Relaxed structures: ScPb2PS6

In ScPb2PS6, every S atom was replaced by Se or Te. Each began in the structure of ScPb2PS6, and the atoms and the lattice relaxed within its symmetry.

ScPb2PSe6 (Fm-3m), held on the lattice of ScPb2PS6, relaxed in PBEsol (VASP):
{"group": "Fm-3m", "cell": {"a": 9.356}, "sites": [["P", "4b", 0, 0, 0.5], ["Pb", "8c", 0.25, 0.25, 0.25], ["Sc", "4a", 0, 0, 0], ["Se", "24e", 0, 0, 0.2586]]}
